Relaxed structures: PbVO3

In PbVO3, every O atom was replaced by S or Se. Each began in the structure of PbVO3, and the atoms and the lattice relaxed within its symmetry.

PbVO3 (Pm-3m), spin-polarized, unstable to distortion according to a learned potential, relaxed in PBEsol (VASP):
{"group": "Pm-3m", "cell": {"a": 3.848}, "sites": [["O", "3c", 0, 0.5, 0.5], ["Pb", "1a", 0, 0, 0], ["V", "1b", 0.5, 0.5, 0.5]]}

PbVS3 (Pm-3m), unstable to distortion according to a learned potential, relaxed in PBEsol (VASP):
{"group": "Pm-3m", "cell": {"a": 4.598}, "sites": [["Pb", "1a", 0, 0, 0], ["S", "3c", 0, 0.5, 0.5], ["V", "1b", 0.5, 0.5, 0.5]]}
